LaPtGa2Al (Imm2)

The starting structure is a calculated one from the Alexandria database (agm005003163).

Method
The geometry is from r2SCAN (our DFT code, 500 eV cutoff) under symmetry constraints. Values from PBEsol (our DFT code) follow a separate relaxation.

Computing times, on virtual CPUs of a shared AMD EPYC server
Method | k-points | One run
r2SCAN (our DFT code) | 9×9×9 | 80 s on 1 CPU
PBEsol (our DFT code) | 9×9×9 | 58 s on 1 CPU
SCAN (GPAW) | 9×9×9 | not given
HSE06 (our DFT code) | 7×7×7 | 78 s on 4 CPUs
HISS+SOC (our DFT code) | 7×7×7 | 4.7 min on 12 CPUs
One run is the wall time to compute the 5-atom cell from scratch, at fixed geometry with those k-points, plus any analysis of its bands, orbitals and charges, which differs between methods.

The plasma energy is the unscreened one, from the bands' slopes on the Fermi surface, which was sampled on a fine grid of its own, and not on the k-mesh. It is not the plasmon's energy, which is shifted by transitions between bands. Among metals that have been measured, Drude fits to optical data mostly come within 10% of such values for simple and noble metals. They are up to about 40% lower for transition metals and their compounds, and lower still for strongly correlated ones. The mean over directions is a root mean square. Spin-orbit coupling can matter with Pt: in tests on metals with 5d elements, it lowered the plasma energy by 5% typically and 17% at most. The resistivity is only the part that phonons cause in a perfect, ordered crystal, by the Boltzmann equation with harmonic phonons and no thermal expansion. In tests, half of 74 compounds measured 1.1 to 2 times r2SCAN's value, or 1.2 to 2.1 times PBEsol's, in part from their defects. A quarter measured more, carbides often several times as much, and a few about a third less than was computed. Spin-orbit coupling is left out, and can matter with Pt: in tests with Ta, W, Re, Ir and Pt, leaving it out put the resistivity 4 to 36% low. The mean over directions is the inverse of the mean conductivity, and is near a polycrystal's value.

Structure
The crystal is orthorhombic (Imm2). Its primitive cell in JSON:
{"lattice_angstrom": [[-4.2916, 0.0, 0.0], [0.0, 4.3621, 0.0], [2.1458, -2.181, -5.3547]], "species": ["Al", "Ga", "Ga", "La", "Pt"], "fractional": [[0.259, 0.759, 0.5181], [0.411, 0.411, 0.8221], [0.7613, 0.2613, 0.5226], [0.0013, 0.0013, 0.0027], [0.644, 0.644, 0.288]]}

Stability
At 0 K, r2SCAN finds no imaginary vibration in a supercell of 135 atoms.

Properties
Property | r2SCAN | PBEsol
Formation energy (eV/atom) | −0.950 | −0.872
Volume per atom (Å³) | 20.05 | 19.63
Resistivity from phonons at 300 K (mean over directions), in μΩ cm | 27.6 | 29.0
Drude plasma energy (mean over directions), in eV | 4.57 | 4.39

It has no band gap in r2SCAN. It has none in HSE06 or HISS+SOC either.